Crystal record: Sr4Cr6MoO16 (C2)

The starting structure is that of Sr4Al6WO16 (I-43m), with Al replaced by Cr, and W replaced by Mo.

VASP relaxed the atoms and the lattice in PBE+U, with PBE PAW potentials (O, Cr_pv, Sr_sv, Mo_pv), a 520 eV cutoff, Gaussian smearing of 0.05 eV, U = 3.7 eV on Cr d, U = 4.38 eV on Mo d and 3×3×3 k-points along the computed cell's own vectors. r2SCAN was run once at that geometry, with no U, from the same starting spins. Its potential for Cr has the 3p shell in the core. The spins are collinear and spin–orbit coupling is left out, so no moment has an orbital part. An atom's moment is the part within a sphere round it, so the atoms' moments needn't add up to the cell's. In a test, such moments on V to Ni lay typically 0.2 to 0.4 μB from measured ordered moments. In a test, a search of spin orders like the one below ended with antiparallel spins for three in four known antiferromagnets, and with parallel ones for seven in eight ferromagnets.

Computing times, on virtual CPUs of a shared Intel Xeon server
Method | k-points | Work | Runs | Total CPU time
PBE+U (VASP) | 3×3×3 | 1 cell of 27 atoms, relaxed | 13 | 12 h
r2SCAN (VASP) | 3×3×3 | 1 cell of 27 atoms, fixed geometry | 1 | 2 h
A total includes any relaxation, mostly from another method's geometry, and further runs for band edges, spin states, other properties or references, whose cells and meshes can differ.

A machine-learned potential finds that the relaxed structure, once disturbed, distorts and gains about 5 meV per atom or more. The relaxed crystal lies within 0.1 Å of the higher symmetry Fmm2. In a test of crystals so near a higher symmetry, about one in twenty had stopped over 1 meV per atom short of its minimum. The PBE+U formation energy is against the pure elements, each relaxed by the same method but with no U on Cr or Mo. It includes the fitted corrections of Wang et al. (2021) that the Materials Project uses: −0.687 eV for each O, −1.999 eV for each Cr and −3.202 eV for each Mo. In a test on known compounds, such values lay typically 0.05 eV per atom from measured enthalpies, and over 0.18 in one case of ten. It doesn't show whether the crystal is stable against other compounds.

The crystal is monoclinic, C2 (No. 5), with a = 13.761 Å, b = 10.260 Å, c = 9.749 Å, β = 134.8°. These and the sites are of the conventional cell, and the computed one has 27 atoms.

Element | Site | Position | Spin moment in PBE+U (μB) | Spin moment in r2SCAN (μB)
O | 4c | 0.0084, 0.3212, 0.6969 | −0.01 | −0.01
O | 4c | 0.0093, 0.6807, 0.3358 | −0.02 | 0.01
O | 4c | 0.1728, 0.4981, 0.3458 | 0.00 | 0.00
O | 4c | 0.3111, 0.3209, 0.3028 | 0.01 | 0.00
O | 4c | 0.1734, 0.1803, 0.6640 | 0.02 | −0.01
O | 4c | 0.3277, 0.0187, 0 | 0.00 | 0.00
O | 4c | 0.1032, 0.0890, 0.2092 | 0.00 | 0.00
O | 4c | 0.1068, 0.8923, 0.0027 | 0.00 | 0.00
Cr | 4c | 0.4994, 0.0012, 0.2559 | 2.80 | 2.67
Cr | 2b | 0, 0.7576, 1/2 | 2.86 | 2.75
Cr | 4c | 0.2436, 0.0010, 0.7440 | −2.80 | −2.67
Cr | 2b | 0, 0.2572, 1/2 | −2.85 | −2.75
Sr | 4c | 0.2450, 0.7528, 0.0003 | 0.00 | 0.00
Sr | 4c | 0.2359, 0.2412, 0.4719 | 0.00 | 0.00
Mo | 2a | 0, 0.9904, 0 | 0.00 | 0.00

Net spin moment of the 27-atom cell: PBE+U gives 0.00 μB, r2SCAN gives 0.00 μB
Formation energy: PBE+U gives −2.384 eV/atom
Volume: PBE+U gives 18.07 Å³ per atom

In PBE+U the state given has antiparallel spins that cancel, and a gap at the computed k-points. Its spins started with sizes of 4 μB on Cr. The crystal was first relaxed from a start with parallel spins, and two other patterns of signs were then tried at that geometry. The lower lay 64 meV per atom of Cr below the first state, so it was relaxed in its turn and is the one given. The first had parallel spins, with a net moment of 18.00 μB for this cell. An order that wasn't tried may lie lower. The relaxation kept the symmetry of the atoms and their starting spins. Any distortions of under 0.02 Å were then averaged out. The crystal started in the space group I-43m and ended in C2. That change may belong to this one state at 0 K, and need not be seen in a sample.